Relaxed structures: Ti5NbRu6

Films of Ti5NbRu6 with (001) faces were cut to different thicknesses. Each has the bulk's composition, and bare surfaces. Indices refer to the conventional cell of the ordered crystal (Immm). On the cubic axes of the simpler crystal in which Ti and Nb aren't told apart, (001) is of the type {110}. The in-plane lattice was held at the bulk's, and all atoms relaxed.

The (001) surface of Ti5NbRu6 (Immm), 6.5 Å film, relaxed in r2SCAN:
12
Lattice="6.1657 0 0 0 4.3595 0 0 0 17.3657" pbc="T T F"
Ti 0 0 6.462
Ti 3.083 0 6.505
Ru 1.553 2.18 6.624
Ru 4.613 2.18 6.624
Ru 1.551 0 8.683
Ru 4.615 0 8.683
Nb 0 2.18 8.683
Ti 3.083 2.18 8.683
Ru 1.553 2.18 10.742
Ru 4.613 2.18 10.742
Ti 0 0 10.904
Ti 3.083 0 10.861

The (001) surface of Ti5NbRu6 (Immm), 6.5 Å film, relaxed in PBEsol:
12
Lattice="6.1265 0 0 0 4.3313 0 0 0 17.3657" pbc="T T F"
Ti 0 0 6.478
Ti 3.063 0 6.515
Ru 1.545 2.166 6.636
Ru 4.582 2.166 6.636
Ru 1.543 0 8.683
Ru 4.584 0 8.683
Nb 0 2.166 8.683
Ti 3.063 2.166 8.683
Ru 1.545 2.166 10.73
Ru 4.582 2.166 10.73
Ti 0 0 10.888
Ti 3.063 0 10.851

The (001) surface of Ti5NbRu6 (Immm), 13.0 Å film, relaxed in r2SCAN:
24
Lattice="6.1657 0 0 0 4.3595 0 0 0 23.8591" pbc="T T F"
Ti 0 0 6.392
Ti 3.083 0 6.451
Ru 1.555 2.18 6.632
Ru 4.611 2.18 6.632
Nb 0 2.18 8.616
Ti 3.083 2.18 8.625
Ru 1.552 0 8.676
Ru 4.614 0 8.676
Ti 3.083 0 10.84
Ti 0 0 10.865
Ru 1.548 2.18 10.855
Ru 4.617 2.18 10.855
Ru 1.534 0 13.004
Ru 4.631 0 13.004
Ti 0 2.18 13.02
Ti 3.083 2.18 12.994
Ti 0 0 15.234
Nb 3.083 0 15.243
Ru 1.531 2.18 15.183
Ru 4.635 2.18 15.183
Ru 1.528 0 17.227
Ru 4.638 0 17.227
Ti 0 2.18 17.408
Ti 3.083 2.18 17.467

The (001) surface of Ti5NbRu6 (Immm), 13.0 Å film, relaxed in PBEsol:
24
Lattice="6.1265 0 0 0 4.3313 0 0 0 23.8591" pbc="T T F"
Ti 0 0 6.441
Ti 3.063 0 6.494
Ru 1.546 2.166 6.659
Ru 4.581 2.166 6.659
Nb 0 2.166 8.646
Ru 1.545 0 8.689
Ru 4.582 0 8.689
Ti 3.063 2.166 8.653
Ti 3.063 0 10.849
Ti 0 0 10.872
Ru 1.54 2.166 10.86
Ru 4.587 2.166 10.86
Ru 1.523 0 12.999
Ru 4.603 0 12.999
Ti 0 2.166 13.01
Ti 3.063 2.166 12.987
Ti 0 0 15.206
Nb 3.063 0 15.214
Ru 1.519 2.166 15.17
Ru 4.608 2.166 15.17
Ru 1.518 0 17.2
Ru 4.609 0 17.2
Ti 0 2.166 17.365
Ti 3.063 2.166 17.418

The (001) surface of Ti5NbRu6 (Immm), 19.5 Å film, relaxed in r2SCAN:
36
Lattice="6.1657 0 0 0 4.3595 0 0 0 30.3524" pbc="T T F"
Ti 0 0 6.361
Ti 3.083 0 6.419
Ru 1.556 2.18 6.617
Ru 4.61 2.18 6.617
Nb 0 2.18 8.588
Ti 3.083 2.18 8.599
Ru 1.553 0 8.66
Ru 4.613 0 8.66
Ti 0 0 10.833
Ti 3.083 0 10.813
Ru 1.547 2.18 10.84
Ru 4.618 2.18 10.84
Ru 1.534 0 12.994
Ru 4.632 0 12.994
Ti 0 2.18 12.991
Ti 3.083 2.18 12.966
Ti 0 0 15.176
Nb 3.083 0 15.176
Ru 1.527 2.18 15.176
Ru 4.638 2.18 15.176
Ru 1.534 0 17.359
Ru 4.632 0 17.359
Ti 0 2.18 17.361
Ti 3.083 2.18 17.386
Ti 0 0 19.52
Ti 3.083 0 19.539
Ru 1.547 2.18 19.512
Ru 4.618 2.18 19.512
Ru 1.553 0 21.692
Ru 4.613 0 21.692
Nb 0 2.18 21.764
Ti 3.083 2.18 21.754
Ru 1.556 2.18 23.735
Ru 4.61 2.18 23.735
Ti 3.083 0 23.934
Ti 0 0 23.991

The (001) surface of Ti5NbRu6 (Immm), 19.5 Å film, relaxed in PBEsol:
36
Lattice="6.1265 0 0 0 4.3313 0 0 0 30.3524" pbc="T T F"
Ti 0 0 6.427
Ti 3.063 0 6.483
Ru 1.546 2.166 6.659
Ru 4.581 2.166 6.659
Nb 0 2.166 8.637
Ti 3.063 2.166 8.645
Ru 1.546 0 8.693
Ru 4.581 0 8.693
Ti 3.063 0 10.844
Ti 0 0 10.86
Ru 1.539 2.166 10.864
Ru 4.588 2.166 10.864
Ru 1.523 0 13.005
Ru 4.604 0 13.005
Ti 0 2.166 13.003
Ti 3.063 2.166 12.983
Ti 0 0 15.176
Nb 3.063 0 15.176
Ru 1.515 2.166 15.176
Ru 4.612 2.166 15.176
Ru 1.523 0 17.347
Ru 4.604 0 17.347
Ti 0 2.166 17.35
Ti 3.063 2.166 17.37
Ti 0 0 19.493
Ti 3.063 0 19.509
Ru 1.539 2.166 19.488
Ru 4.588 2.166 19.488
Ru 1.546 0 21.659
Ru 4.581 0 21.659
Nb 0 2.166 21.716
Ti 3.063 2.166 21.707
Ru 1.546 2.166 23.693
Ru 4.581 2.166 23.693
Ti 0 0 23.925
Ti 3.063 0 23.869
